Relaxed structures: SrHCl

In SrHCl, a fraction x of the Cl atoms was replaced by Br. Every composition used one cell of 12 atoms with 4 of these sites, and the atoms and the lattice relaxed.

SrHCl (P4/nmm), relaxed in PBEsol (VASP):
{"group": "P4/nmm", "origin": 2, "cell": {"a": 4.057, "c": 6.871}, "sites": [["Cl", "2c", 0.25, 0.25, 0.3501], ["H", "2a", 0.25, 0.75, 0], ["Sr", "2c", 0.25, 0.25, 0.7971]]}

SrHCl (P4/nmm), relaxed in LDA (Quantum ESPRESSO):
{"group": "P4/nmm", "origin": 2, "cell": {"a": 3.993, "c": 6.757}, "sites": [["Cl", "2c", 0.25, 0.25, 0.3505], ["H", "2a", 0.25, 0.75, 0], ["Sr", "2c", 0.25, 0.25, 0.7955]]}

SrHCl (P4/nmm), relaxed in rev-vdW-DF2 (CP2K):
{"group": "P4/nmm", "origin": 2, "cell": {"a": 4.111, "c": 6.94}, "sites": [["Cl", "2c", 0.25, 0.25, 0.352], ["H", "2a", 0.25, 0.75, 0], ["Sr", "2c", 0.25, 0.25, 0.7979]]}

Sr4H4BrCl3 (I4mm), relaxed in PBEsol (VASP):
{"group": "I4mm", "cell": {"a": 5.786, "c": 13.904}, "sites": [["Br", "2a", 0, 0, 0.0717], ["Cl", "2a", 0, 0, 0.577], ["Cl", "4b", 0, 0.5, 0.4234], ["H", "8c", 0.2484, 0.2484, 0.2503], ["Sr", "2a", 0, 0, 0.3533], ["Sr", "2a", 0, 0, 0.847], ["Sr", "4b", 0, 0.5, 0.1515]]}

Sr2H2BrCl (P4mm), relaxed in LDA (Quantum ESPRESSO):
{"group": "P4mm", "cell": {"a": 4.054, "c": 6.926}, "sites": [["Br", "1b", 0.5, 0.5, 0.6465], ["Cl", "1a", 0, 0, 0.3432], ["H", "2c", 0, 0.5, 0.0015], ["Sr", "1a", 0, 0, 0.808], ["Sr", "1b", 0.5, 0.5, 0.1994]]}

Sr2H2BrCl (P4mm), relaxed in rev-vdW-DF2 (CP2K):
{"group": "P4mm", "cell": {"a": 4.169, "c": 7.135}, "sites": [["Br", "1b", 0.5, 0.5, 0.6448], ["Cl", "1a", 0, 0, 0.3438], ["H", "2c", 0, 0.5, 0.0013], ["Sr", "1a", 0, 0, 0.8109], ["Sr", "1b", 0.5, 0.5, 0.1978]]}

Sr4H4Br3Cl (I4mm), relaxed in PBEsol (VASP):
{"group": "I4mm", "cell": {"a": 5.87, "c": 14.221}, "sites": [["Br", "2a", 0, 0, 0.4256], ["Br", "4b", 0, 0.5, 0.0747], ["Cl", "2a", 0, 0, 0.9181], ["H", "8c", 0.2485, 0.2485, 0.2504], ["Sr", "2a", 0, 0, 0.1539], ["Sr", "2a", 0, 0, 0.658], ["Sr", "4b", 0, 0.5, 0.3467]]}

SrHBr (P4/nmm), relaxed in PBEsol (VASP):
{"group": "P4/nmm", "origin": 2, "cell": {"a": 4.183, "c": 7.16}, "sites": [["Br", "2c", 0.25, 0.25, 0.3475], ["H", "2a", 0.25, 0.75, 0], ["Sr", "2c", 0.25, 0.25, 0.8123]]}

SrHBr (P4/nmm), relaxed in LDA (Quantum ESPRESSO):
{"group": "P4/nmm", "origin": 2, "cell": {"a": 4.124, "c": 7.012}, "sites": [["Br", "2c", 0.25, 0.25, 0.3482], ["H", "2a", 0.25, 0.75, 0], ["Sr", "2c", 0.25, 0.25, 0.8107]]}

SrHBr (P4/nmm), relaxed in rev-vdW-DF2 (CP2K):
{"group": "P4/nmm", "origin": 2, "cell": {"a": 4.238, "c": 7.24}, "sites": [["Br", "2c", 0.25, 0.25, 0.3495], ["H", "2a", 0.25, 0.75, 0], ["Sr", "2c", 0.25, 0.25, 0.8127]]}
